Relaxed structures: Ti2NbN3

Biaxial strain was applied to Ti2NbN3 in the (001) plane. Positive strain is tensile. The atoms and the rest of the lattice relaxed, so that the only stress is the imposed one.

Ti2NbN3 (I4/mmm), -1.2% biaxial strain in the (001) plane, relaxed in PBEsol (Quantum ESPRESSO):
{"group": "I4/mmm", "cell": {"a": 2.987, "c": 12.843}, "sites": [["N", "2b", 0, 0, 0.5], ["N", "4e", 0, 0, 0.1695], ["Nb", "2a", 0, 0, 0], ["Ti", "4e", 0, 0, 0.3314]]}

Ti2NbN3 (I4/mmm), +1.2% biaxial strain in the (001) plane, relaxed in PBEsol (Quantum ESPRESSO):
{"group": "I4/mmm", "cell": {"a": 3.06, "c": 12.725}, "sites": [["N", "2b", 0, 0, 0.5], ["N", "4e", 0, 0, 0.1696], ["Nb", "2a", 0, 0, 0], ["Ti", "4e", 0, 0, 0.3314]]}

Ti2NbN3 (I4/mmm), +2.4% biaxial strain in the (001) plane, relaxed in PBEsol (Quantum ESPRESSO):
{"group": "I4/mmm", "cell": {"a": 3.096, "c": 12.667}, "sites": [["N", "2b", 0, 0, 0.5], ["N", "4e", 0, 0, 0.1697], ["Nb", "2a", 0, 0, 0], ["Ti", "4e", 0, 0, 0.3315]]}

Ti2NbN3 (I4/mmm), +2.4% biaxial strain in the (001) plane, other dimensions held, relaxed in PBEsol (Quantum ESPRESSO):
{"group": "I4/mmm", "cell": {"a": 3.096, "c": 12.784}, "sites": [["N", "2b", 0, 0, 0.5], ["N", "4e", 0, 0, 0.1695], ["Nb", "2a", 0, 0, 0], ["Ti", "4e", 0, 0, 0.3313]]}
